Relaxed structures: AlP

Hydrostatic pressure was applied to AlP. The atoms and the lattice relaxed at each pressure.

AlP (F-43m), relaxed in LDA (ABINIT):
{"group": "F-43m", "cell": {"a": 5.427}, "sites": [["Al", "4a", 0, 0, 0], ["P", "4d", 0.25, 0.25, 0.75]]}

AlP (F-43m), at 0.5 GPa, relaxed in PBEsol (GPAW):
{"group": "F-43m", "cell": {"a": 5.466}, "sites": [["Al", "4a", 0, 0, 0], ["P", "4d", 0.25, 0.25, 0.75]]}

AlP (F-43m), at 0.5 GPa, relaxed in LDA (ABINIT):
{"group": "F-43m", "cell": {"a": 5.417}, "sites": [["Al", "4a", 0, 0, 0], ["P", "4d", 0.25, 0.25, 0.75]]}

AlP (F-43m), at 1 GPa, relaxed in PBEsol (GPAW):
{"group": "F-43m", "cell": {"a": 5.456}, "sites": [["Al", "4a", 0, 0, 0], ["P", "4d", 0.25, 0.25, 0.75]]}

AlP (F-43m), at 1 GPa, relaxed in LDA (ABINIT):
{"group": "F-43m", "cell": {"a": 5.407}, "sites": [["Al", "4a", 0, 0, 0], ["P", "4d", 0.25, 0.25, 0.75]]}

AlP (F-43m), at 1.5 GPa, relaxed in PBEsol (GPAW):
{"group": "F-43m", "cell": {"a": 5.446}, "sites": [["Al", "4a", 0, 0, 0], ["P", "4d", 0.25, 0.25, 0.75]]}

AlP (F-43m), at 1.5 GPa, relaxed in LDA (ABINIT):
{"group": "F-43m", "cell": {"a": 5.397}, "sites": [["Al", "4a", 0, 0, 0], ["P", "4d", 0.25, 0.25, 0.75]]}
